Computed properties of Pb3Hg2S4Se (R3m)

Pb3Hg2S4Se was derived from Pb3Cd2S4Se (R3m; itself made from PbS by substitution) by replacing Cd by Hg.

Method
VASP relaxed the cell in PBEsol, with PBE PAW potentials (S, Se, Hg, Pb_d), a 450 eV cutoff, Gaussian smearing of 0.02 eV. That geometry also served for r2SCAN (VASP). A copy was also relaxed with the machine-learned potential PET-OMat-S.

Computing times, on virtual CPUs of a shared Intel Xeon server
Method | k-points | One run
PBEsol (VASP) | 7×7×7 | 4.9 min on 1 CPU
r2SCAN (VASP) | 7×7×7 | 12 min on 1 CPU
PET-OMat-S | n/a | under 1 s on 1 CPU
One run is the wall time to compute the 10-atom cell from scratch, at fixed geometry with those k-points, plus any analysis of its bands, orbitals and charges, which differs between methods.

A machine-learned potential finds that this structure, once disturbed, distorts and gains at least 69 meV per atom. Spin-orbit coupling is left out of the properties listed below, though the crystal holds Hg and Pb. The formation energy's elemental references include the S8 molecule.

Structure
The crystal is trigonal, R3m (No. 160, hexagonal axes), with a = 4.088 Å, c = 49.559 Å. Its sites are S 3a (0, 0, 0.3016), 3a (0, 0, 0.5006), 3a (0, 0, 0.0971), 3a (0, 0, 0.6944); Se 3a (0, 0, 0.9063); Hg 3a (0, 0, 0.9980), 3a (0, 0, 0.6053); Pb 3a (0, 0, 0.2026), 3a (0, 0, 0.7989), 3a (0, 0, 0.3953).

Stability
At 0 K, PET-OMat-S finds it unstable, with imaginary vibration at the zone centre (down to 115i cm⁻¹).

Properties
Property | PBEsol | PET-OMat-S | r2SCAN
Band gap (eV) | 0.00 | n/a | 0.13
Formation energy (eV/atom) | −0.347 | −0.306 | n/a
Volume per atom (Å³) | 23.91 | 25.42 | n/a

It has no band gap in PBEsol.